Relaxed structures: MoGe2

Films of MoGe2 with (010) faces were cut to different thicknesses. Each has the bulk's composition, and bare surfaces. The in-plane lattice was held at the bulk's, and all atoms relaxed.

The (010) surface of MoGe2 (Pnma), 7.0 Å film, relaxed in PBE (GPAW):
24
Lattice="8.6352 0 0 0 6.3977 0 0 0 18.2128" pbc="T T F"
Ge 0.413 0.84 6.411
Ge 3.905 4.039 6.411
Ge 5.165 0.333 6.585
Ge 7.787 3.531 6.585
Mo 2.843 1.598 6.657
Mo 1.474 4.797 6.657
Mo 7.15 1.59 8.224
Ge 4.699 2.392 8.206
Mo 5.803 4.789 8.224
Ge 8.254 5.591 8.206
Ge 1.128 2.758 8.254
Ge 3.189 5.957 8.254
Ge 5.446 0.441 9.958
Ge 0.381 0.807 10.007
Mo 2.832 1.609 9.988
Ge 7.507 3.64 9.958
Ge 3.937 4.006 10.007
Mo 1.486 4.808 9.988
Mo 7.161 1.6 11.556
Ge 0.848 2.866 11.628
Mo 5.792 4.799 11.556
Ge 3.47 6.065 11.628
Ge 4.731 2.359 11.801
Ge 8.222 5.558 11.801
